Computed properties of Ge2ZrTiO6 (P4mm)

This crystal was modelled from Pb2ZrTiO6 (Pmm2; itself made from PbTiO3 by substitution) by replacing Pb by Ge, then relaxing it anew from a structure of space group P4mm.

We optimised the atoms and lattice with plane-wave PBEsol in GPAW, keeping the symmetry. We then ran LAK (VASP) on the result. For comparison we relaxed it with the machine-learned potential MACE-MPA-0.

Computing times, on virtual CPUs of a shared server
Method | k-points | One run
PBEsol (GPAW) | 5×5×6 | 3.6 min on 2 CPUs
LAK (VASP) | 5×5×6 | not given
MACE-MPA-0 | n/a | under 1 s on 1 CPU
One run is the wall time to compute the 10-atom cell from scratch, at fixed geometry with those k-points, plus any analysis of its bands, orbitals and charges, which differs between methods.

A machine-learned potential finds that this structure, once disturbed, distorts and gains at least 97 meV per atom.

data_Ge2ZrTiO6
_symmetry_space_group_name_H-M 'P4mm'
_symmetry_Int_Tables_number 99
_cell_length_a 5.42
_cell_length_b 5.42
_cell_length_c 4.414
_cell_angle_alpha 90
_cell_angle_beta 90
_cell_angle_gamma 90
loop_
_atom_site_label
_atom_site_fract_x
_atom_site_fract_y
_atom_site_fract_z
O1 0.2431 0.2431 0.6696
O2 0 0 0.1488
O3 0.5 0.5 0.0978
Ti1 0 0 0.5355
Zr1 0.5 0.5 0.5252
Ge1 0 0.5 0.9266

Band gap (eV): PBEsol gives 1.47, LAK gives 1.97
Formation energy (eV/atom): PBEsol gives −2.282, MACE-MPA-0 gives −2.341
Volume per atom (Å³): PBEsol gives 12.97, MACE-MPA-0 gives 13.82
Harmonic-mean electron mass (m_e): PBEsol gives 0.440, LAK gives 0.423
Harmonic-mean hole mass (m_e): PBEsol gives 0.63, LAK gives 0.67

In PBEsol the gap is indirect; the valence edge is mainly O p and Ge s; the conduction edge is mainly Ge p.

At 0 K, MACE-MPA-0 finds it unstable, with imaginary vibration at the zone centre (down to 158i cm⁻¹). In PBEsol another structure, of space group R3m, lies 103 meV/atom lower.